Tm2La5Ni2Cd (P4/mbm)

The starting structure is that of La7Ni2Zn (P4/mbm), with the La on one of its sites replaced by Tm, and Zn replaced by Cd.

VASP relaxed the atoms and the lattice in PBE, with PBE PAW potentials (Ni_pv, Cd, La, Tm_3), a 520 eV cutoff, Gaussian smearing of 0.1 eV and 2×2×7 k-points along the computed cell's own vectors. The spins are collinear and spin–orbit coupling is left out, so no moment has an orbital part. An atom's moment is the part within a sphere round it, so the atoms' moments needn't add up to the cell's.

Computing times, on virtual CPUs of a shared server
Method | k-points | Work | Runs | Total CPU time
PBE (VASP) | 2×2×7 | 1 cell of 20 atoms, relaxed | 6 | 17 h
A total includes any relaxation, mostly from another method's geometry, and further runs for band edges, spin states, other properties or references, whose cells and meshes can differ.

The 4f electrons of Tm are frozen in the core, as in Tm³⁺, so no computed moment includes theirs. By Hund's rules the free ion has 7 μB, from spin and orbit together, and a crystal's field can lower that. The PBE formation energy is against the pure elements, each relaxed by the same method, and has no fitted corrections. In a test on known compounds, such values lay typically 0.05 eV per atom from measured enthalpies, and over 0.18 in one case of ten. It doesn't show whether the crystal is stable against other compounds.

The crystal is tetragonal (P4/mbm). Its 20-atom cell in POSCAR format:
Tm2La5Ni2Cd
1.0
12.3119 0 0
0 12.3119 0
0 0 3.8575
Ni Cd La Tm
4 2 10 4
Direct
0.1318 0.6318 0
0.8682 0.3682 0
0.3682 0.1318 0
0.6318 0.8682 0
0.5 0.5 0
0 0 0
0 0.5 0.5
0.5 0 0.5
0.5602 0.713 0.5
0.4398 0.287 0.5
0.9398 0.213 0.5
0.0602 0.787 0.5
0.713 0.4398 0.5
0.287 0.5602 0.5
0.213 0.0602 0.5
0.787 0.9398 0.5
0.3152 0.8152 0
0.6848 0.1848 0
0.1848 0.3152 0
0.8152 0.6848 0

Spin moments in μB, without the 4f electrons of Tm, in the same order of atoms:
PBE: 0.00 0.00 0.00 0.00 0.00 0.00 0.00 0.00 0.00 0.00 0.00 0.00 0.00 0.00 0.00 0.00 0.00 0.00 0.00 0.00

Property | Method and value
Net spin moment of the 20-atom cell, without the 4f electrons of Tm | PBE gives 0.00 μB
Formation energy | PBE gives −0.214 eV/atom
Volume | PBE gives 29.24 Å³ per atom

In PBE the state given has no atom with a moment of 0.1 μB or more, and no gap or one of under 0.1 eV. Its spins started with sizes of 1.5 μB on Ni. The crystal was first relaxed from a start with parallel spins, and two other patterns of signs were then tried at that geometry. Both ended with much the same moments as the first. An order that wasn't tried may lie lower. The relaxation kept the symmetry of the atoms and their starting spins. Any distortions of under 0.02 Å were then averaged out.